Relaxed structures: TiGa

One point defect at a time was put into TiGa: Ga vacancy; Ti-on-Ga antisite; O interstitial. The perfect cell has 32 atoms. Its lattice was held, and the atoms relaxed.

A neutral Ga vacancy in TiGa (P4/mmm), 32-atom cell, relaxed in PBEsol (Quantum ESPRESSO):
{"group": "I4/mmm", "cell": {"a": 7.854, "c": 15.651}, "sites": [["Ga", "2b", 0, 0, 0.5], ["Ga", "4c", 0, 0.5, 0], ["Ga", "4d", 0, 0.5, 0.25], ["Ga", "4e", 0, 0, 0.2468], ["Ga", "8f", 0.25, 0.25, 0.25], ["Ga", "8h", 0.2486, 0.2486, 0], ["Ti", "16n", 0, 0.2488, 0.3733], ["Ti", "16n", 0, 0.2506, 0.1226]]}

A neutral Ti-on-Ga antisite in TiGa (P4/mmm), 32-atom cell, relaxed in PBEsol (Quantum ESPRESSO):
{"group": "I4/mmm", "cell": {"a": 7.854, "c": 15.651}, "sites": [["Ga", "2b", 0, 0, 0.5], ["Ga", "4c", 0, 0.5, 0], ["Ga", "4d", 0, 0.5, 0.25], ["Ga", "4e", 0, 0, 0.2482], ["Ga", "8f", 0.25, 0.25, 0.25], ["Ga", "8h", 0.2478, 0.2478, 0], ["Ti", "2a", 0, 0, 0], ["Ti", "16n", 0, 0.2471, 0.374], ["Ti", "16n", 0, 0.2529, 0.1243]]}

A neutral O interstitial in TiGa (P4/mmm), 32-atom cell, relaxed in PBEsol (Quantum ESPRESSO):
{"group": "I4/mmm", "cell": {"a": 7.854, "c": 15.651}, "sites": [["Ga", "4e", 0, 0, 0.1254], ["Ga", "4e", 0, 0, 0.3603], ["Ga", "8g", 0, 0.5, 0.1249], ["Ga", "16m", 0.2493, 0.2493, 0.1254], ["O", "2b", 0, 0, 0.5], ["Ti", "8i", 0, 0.247, 0], ["Ti", "8j", 0, 0.2576, 0.5], ["Ti", "16n", 0, 0.2522, 0.2499]]}
